Computed properties of Zr2TeSe (Imma)

Zr2TeSe was built from ZrS (P4/nmm) by replacing S by Se, then replacing 50% of the Se by Te in an ordered pattern.

r2SCAN: meta-GGA DFT (our DFT code), gave the structure
HSE06: hybrid DFT (our DFT code), relaxed for itself
PBEsol: plane-wave DFT (our DFT code), relaxed for itself
SevenNet-l3i5: machine-learned potential, relaxed for itself

Computing times, on virtual CPUs of a shared AMD EPYC server
Method | k-points | One run
r2SCAN (our DFT code) | 8×8×8 | 1.6 min on 1 CPU
r2SCAN (GPAW) | 8×8×8 | not given
PBEsol (our DFT code) | 8×8×8 | 69 s on 1 CPU
r2SCAN+D3(BJ) (our DFT code) | 8×8×8 | 96 s on 2 CPUs
HISS (our DFT code) | 7×7×7 | 2.5 min on 12 CPUs
HSE06 (our DFT code) | 7×7×7 | 1.7 min on 12 CPUs
SevenNet-l3i5 | n/a | under 1 s on 1 CPU
One run is the wall time to compute the 8-atom cell from scratch, at fixed geometry with those k-points, plus any analysis of its bands, orbitals and charges, which differs between methods.

HSE06 tends to make a metal's bands too wide and its moments too large, so a GGA is often nearer to measurement. The density of states is a broadened average over interpolated bands, and can be 20% or more from the value at the Fermi level itself.

The crystal is orthorhombic (Imma). Its primitive cell in POSCAR format:
Zr2TeSe
1.0
-3.7092 3.7092 0
-3.6863 -3.6863 0
3.6977 -0.0115 7.3325
Te Se Zr
2 2 4
Direct
0.0967 0.0967 0.6933
0.4033 0.9033 0.3067
0.6238 0.6238 0.7475
0.8762 0.3762 0.2525
0.8144 0.8144 0.1288
0.3111 0.3111 0.1221
0.6856 0.1856 0.8712
0.1889 0.6889 0.8779

Property | r2SCAN | HSE06 | PBEsol | SevenNet-l3i5
Formation energy (eV/atom) | −1.190 | −1.192 | −1.095 | −1.038
Volume per atom (Å³) | 25.06 | 25.03 | 22.51 | 26.04
Bulk modulus (GPa) | n/a | n/a | 55 | n/a
Density of states within 0.4 eV of E_F (states/eV per atom) | 0.58 | 0.50 | 0.58 | n/a

It has no band gap in r2SCAN, and the states at the Fermi level are mainly Zr d. It has none in HISS or HSE06 either. SOGGA11 in the program VASP has no result, as it relaxes the crystal to another structure.

At 0 K, PBEsol finds no imaginary vibration at the zone centre, though HSE06 finds it unstable, with imaginary vibration at the zone centre (down to 79i cm⁻¹). Its r2SCAN energy of mixing from ZrSe and ZrTe in the P4/nmm structure is +17 meV/atom.